Relaxed structures: Pt2Si3

In Pt2Si3, one Pt atom in 12 was replaced by Fe, Zn or Pd. All runs used one cell of 30 atoms, in which the atoms and the lattice relaxed.

Fe substituting for Pt in Pt2Si3 (P63/mmc), 1 in 12, relaxed in PBE:
{"group": "P31m", "cell": {"a": 6.764, "c": 12.076}, "sites": [["Fe", "1a", 0, 0, 0.643], ["Pt", "1a", 0, 0, 0.8599], ["Pt", "2b", "1/3", "2/3", 0.6364], ["Pt", "2b", "1/3", "2/3", 0.8611], ["Pt", "3c", 0, 0.6623, 0.1385], ["Pt", "3c", 0, 0.6757, 0.3649], ["Si", "1a", 0, 0, 0.0657], ["Si", "1a", 0, 0, 0.4549], ["Si", "2b", "1/3", "2/3", 0.0626], ["Si", "2b", "1/3", "2/3", 0.4362], ["Si", "3c", 0, 0.3177, 0.7335], ["Si", "3c", 0, 0.3335, 0.2514], ["Si", "3c", 0, 0.6665, 0.9347], ["Si", "3c", 0, 0.6869, 0.5715]]}

Zn substituting for Pt in Pt2Si3 (P63/mmc), 1 in 12, relaxed in PBE:
{"group": "P31m", "cell": {"a": 6.842, "c": 12.088}, "sites": [["Pt", "1a", 0, 0, 0.8488], ["Pt", "2b", "1/3", "2/3", 0.6377], ["Pt", "2b", "1/3", "2/3", 0.8656], ["Pt", "3c", 0, 0.6664, 0.3617], ["Pt", "3c", 0, 0.6675, 0.1355], ["Si", "1a", 0, 0, 0.0612], ["Si", "1a", 0, 0, 0.4369], ["Si", "2b", "1/3", "2/3", 0.0663], ["Si", "2b", "1/3", "2/3", 0.4338], ["Si", "3c", 0, 0.3347, 0.2478], ["Si", "3c", 0, 0.3454, 0.7605], ["Si", "3c", 0, 0.6633, 0.5635], ["Si", "3c", 0, 0.6718, 0.9331], ["Zn", "1a", 0, 0, 0.6401]]}

Pd substituting for Pt in Pt2Si3 (P63/mmc), 1 in 12, relaxed in PBE:
{"group": "P31m", "cell": {"a": 6.818, "c": 12.113}, "sites": [["Pd", "1a", 0, 0, 0.638], ["Pt", "1a", 0, 0, 0.8607], ["Pt", "2b", "1/3", "2/3", 0.6368], ["Pt", "2b", "1/3", "2/3", 0.8631], ["Pt", "3c", 0, 0.6663, 0.3621], ["Pt", "3c", 0, 0.6668, 0.1366], ["Si", "1a", 0, 0, 0.064], ["Si", "1a", 0, 0, 0.4366], ["Si", "2b", "1/3", "2/3", 0.0649], ["Si", "2b", "1/3", "2/3", 0.4346], ["Si", "3c", 0, 0.3335, 0.2503], ["Si", "3c", 0, 0.3343, 0.7529], ["Si", "3c", 0, 0.6673, 0.5643], ["Si", "3c", 0, 0.6676, 0.9344]]}
